Relaxed structures: SnSi2

The amount of Bi in strained SnSi2 was varied, by putting it in place of one Sn atom in cells of 30 and 12 atoms. In each cell the atoms and the lattice normal to the strained plane relaxed.

Bi substituting for Sn in SnSi2 (F222), under +1.6% of biaxial strain in the (110) plane, 10% Bi, relaxed in PBEsol (VASP):
30
Lattice="-2.9494 0 8.5865 -8.8364 0 -2.8582 -2.9435 -8.8563 -5.7224" pbc="T T T"
Si -10.308 -7.575 -7.15
Si -5.889 -8.855 -5.721
Sn -8.826 -6.012 -5.726
Si -7.358 -7.581 -4.289
Si -10.245 -4.361 -4.347
Bi -11.782 -5.984 -2.857
Sn -5.904 -5.98 -2.872
Sn -8.817 -2.841 -2.843
Si -4.48 -7.631 -1.481
Si -10.248 -7.631 -1.375
Si -7.364 -4.425 -1.428
Si -4.414 -1.279 -1.428
Sn -8.824 -5.98 0.016
Sn -5.911 -2.841 -0.013
Si -8.831 -0.006 -0.003
Si -7.37 -7.581 1.433
Si -10.311 -4.433 1.443
Si -7.376 -1.285 1.439
Si -1.478 -1.279 1.43
Si -4.483 -4.361 1.491
Sn -5.902 -6.012 2.87
Sn -8.839 -2.869 2.865
Sn -2.925 -2.855 2.88
Si -5.881 -0.015 2.85
Si -7.367 -4.433 4.287
Si -10.301 -1.285 4.292
Si -4.421 -1.293 4.294
Sn -5.916 -2.855 5.709
Si -8.847 -0.006 5.734
Si -2.96 -0.015 5.739

Bi substituting for Sn in SnSi2 (F222), under +1.6% of biaxial strain in the (110) plane, 25% Bi, relaxed in PBEsol (VASP):
12
Lattice="-0.0028 0 -5.7693 -5.8917 0 -0.0027 2.9459 8.8563 0.0014" pbc="T T T"
Si -4.49 1.204 -4.399
Si -1.425 4.496 -4.375
Si 1.474 7.585 -4.322
Bi -2.947 2.845 -2.886
Sn -0.001 6.022 -2.885
Si -2.947 8.834 -2.886
Si -1.405 1.204 -1.373
Si 1.422 4.496 -1.394
Si -1.477 7.585 -1.447
Sn 0 2.873 0
Sn -2.946 6.025 -0.001
Si 0 8.827 0
